Relaxed structures: Ga2BAl3N6

One point defect at a time was put into Ga2BAl3N6: Al-on-Ga antisite; O interstitial. The perfect cell has 36 atoms. Its lattice was held, and the atoms relaxed.

A neutral Al-on-Ga antisite in Ga2BAl3N6 (P31m), 36-atom cell, relaxed in PBEsol (Quantum ESPRESSO):
{"group": "R3", "cell": {"a": 9.144, "c": 14.704}, "sites": [["Al", "3a", 0, 0, 0.2221], ["Al", "9b", 0.1061, 0.8803, 0.3873], ["Al", "9b", 0.1064, 0.8799, 0.0554], ["Al", "9b", 0.1067, 0.88, 0.7216], ["B", "9b", 0.0009, 0.667, 0.8901], ["Ga", "3a", 0, 0, 0.5558], ["Ga", "3a", 0, 0, 0.8894], ["Ga", "9b", 0.0001, 0.333, 0.2223], ["N", "3a", 0, 0, 0.0218], ["N", "3a", 0, 0, 0.3509], ["N", "3a", 0, 0, 0.6881], ["N", "9b", 0.0001, 0.3336, 0.6882], ["N", "9b", 0.0004, 0.6669, 0.6659], ["N", "9b", 0.0925, 0.8596, 0.1853], ["N", "9b", 0.0947, 0.857, 0.5171], ["N", "9b", 0.0951, 0.8572, 0.8509]]}

A neutral O interstitial in Ga2BAl3N6 (P31m), 36-atom cell, relaxed in PBEsol (Quantum ESPRESSO):
37
Lattice="-4.5719 2.6396 4.9013 0 5.2792 -4.9013 -4.5719 -2.6396 -4.9013" pbc="T T T"
N -4.583 0.907 -7.857
N -6.106 3.521 -7.811
Al -4.502 2.687 -7.297
N -1.824 2.765 -5.465
N -3.523 4.733 -5.481
N -4.457 2.634 -5.399
Ga -4.569 0.846 -4.872
Ga -6.154 3.489 -4.87
B -3.197 3.378 -4.844
N -7.608 0.876 -3.273
N -3.079 3.493 -3.255
N -1.482 0.928 -3.081
N -4.578 0.866 -2.938
N -6.107 3.521 -2.926
N -4.592 6.175 -2.907
Al -3.01 -0.045 -2.566
Al -7.643 2.572 -2.466
Al -1.588 2.674 -2.477
Al -3.077 5.194 -2.457
Al -6.159 0.045 -2.403
Al -4.525 2.652 -2.444
Al -6.182 5.325 -2.443
O -2.261 0.032 -0.942
N -8.863 0.15 -0.559
N -7.612 2.376 -0.561
N -4.337 2.724 -0.557
N -1.731 2.819 -0.568
N -3.109 5.028 -0.552
N -6.328 0.107 -0.525
Ga -6.079 3.534 -0.064
B -7.594 0.855 0.015
B -3.052 3.52 0.029
Ga -4.64 6.189 0.001
Ga -4.656 0.887 0.062
Ga -1.243 1.099 0.134
N -7.628 0.875 1.618
Al -4.53 2.702 2.438
